Computed properties of Sn4PSe3 (I4/mmm)

The starting structure is a calculated one from the Alexandria database (agm002378970).

Our DFT code relaxed the cell in r2SCAN, with our DFT code's soft PAW datasets, plane waves to 500 eV, Gaussian smearing of 0.1 eV. A copy was also relaxed with PBEsol (our DFT code) and the machine-learned potential PET-MAD-S 1.6.

Computing times, on virtual CPUs of a shared AMD EPYC server
Method | k-points | One run
r2SCAN (our DFT code) | 8×8×8 | 69 s on 1 CPU
r2SCAN (VASP) | 8×8×8 | not given
PBEsol (our DFT code) | 8×8×8 | 47 s on 1 CPU
r2SCAN (our DFT code, second run) | 8×8×8 | 61 s on 1 CPU
HSE06 (our DFT code) | 8×8×8 | 45 s on 16 CPUs
HISS (our DFT code) | 8×8×8 | 52 s on 16 CPUs
PET-MAD-S 1.6 | n/a | under 1 s on 1 CPU
One run is the wall time to compute the 8-atom cell from scratch, at fixed geometry with those k-points, plus any analysis of its bands, orbitals and charges, which differs between methods.

The formation energy's elemental references include orthorhombic P. The density of states is a broadened average over interpolated bands, and can be 20% or more from the value at the Fermi level itself.

The crystal is tetragonal, I4/mmm (No. 139), with a = 5.872 Å, c = 11.901 Å. Its sites are P 2a (0, 0, 0); Se 2b (0, 0, 1/2), 4d (0, 1/2, 1/4); Sn 4c (0, 1/2, 0), 4e (0, 0, 0.2332).

At 0 K, PBEsol finds no imaginary vibration at the zone centre, though PET-MAD-S 1.6 finds it unstable, with imaginary vibration at the zone centre (down to 27i cm⁻¹).

Formation energy (eV/atom): r2SCAN gives −0.266, PBEsol gives −0.316, PET-MAD-S 1.6 gives −0.285
Volume per atom (Å³): r2SCAN gives 25.65, PBEsol gives 24.87, PET-MAD-S 1.6 gives 25.76
Bulk modulus (GPa): PBEsol gives 61, PET-MAD-S 1.6 gives 57
Density of states at E_F (states/eV per atom): r2SCAN gives 0.37, PBEsol gives 0.41
Shear modulus (GPa): PBEsol gives 27, PET-MAD-S 1.6 gives 28
Debye temperature from elasticity (K): PBEsol gives 237, PET-MAD-S 1.6 gives 244
Highest phonon at Γ (cm⁻¹): PBEsol gives 217, PET-MAD-S 1.6 gives 209

It has no band gap in r2SCAN. It has none in HSE06 or HISS either.